Orthorhombic WFe2B3 from first principles

The starting structure is that of FeB (Cmcm), with 1/3 of the Fe replaced by W in one ordered arrangement.

How was it computed?
PBE: plane-wave DFT, gave the structure
SevenNet-l3i5: machine-learned potential, relaxed for itself
r2SCAN: meta-GGA DFT, at the PBE geometry

Computing times, on virtual CPUs of a shared Intel Xeon (Granite Rapids) server
Method | k-points | One run
PBE | 4×11×11 | 4 min on 4 CPUs
r2SCAN | 4×11×11 | 4.2 min on 4 CPUs
SevenNet-l3i5 | n/a | 1.3 s on 1 CPU
One run is the wall time to compute the 12-atom cell from scratch, at fixed geometry with those k-points, plus any analysis of its bands, orbitals and charges, which differs between methods.

The density of states is a broadened average over interpolated bands, and can be 20% or more from the value at the Fermi level itself. Bulk WFe2B3 was computed with parallel spins. At its relaxed geometry under PBE, the lower of two antiparallel starts ends within 15 meV per magnetic atom, so the true order is left open.

Where are the atoms?
The crystal is orthorhombic (Amm2). Its primitive cell in POSCAR format:
WFe2B3
1.0
-8.8907 0 0
0 1.5288 -3.969
0 -1.5288 -3.969
B Fe W
6 4 2
Direct
0.3427 0.5645 0.5645
0.172 0.4325 0.4325
0.6573 0.5645 0.5645
0.5 0.427 0.427
0 0.5586 0.5586
0.828 0.4325 0.4325
0.3409 0.8617 0.8617
0.6591 0.8617 0.8617
0.5 0.1409 0.1409
0 0.8613 0.8613
0.1704 0.1474 0.1474
0.8296 0.1474 0.1474

What is known of its stability?
At 0 K, SevenNet-l3i5 finds no imaginary vibration in a supercell of 48 atoms.

What does the calculation predict?
Property | PBE | SevenNet-l3i5 | r2SCAN
Formation energy (eV/atom) | −0.314 | −0.376 | n/a
Spin moment per atom (μB) | 0.51 | n/a | 0.70
Volume per atom (Å³) | 8.99 | 8.93 | n/a
Bulk modulus (GPa) | n/a | 266 | n/a
Density of states within 0.4 eV of E_F (states/eV per atom) | 0.63 | n/a | 0.45

It has no band gap in PBE, and the states at the Fermi level are mainly Fe d.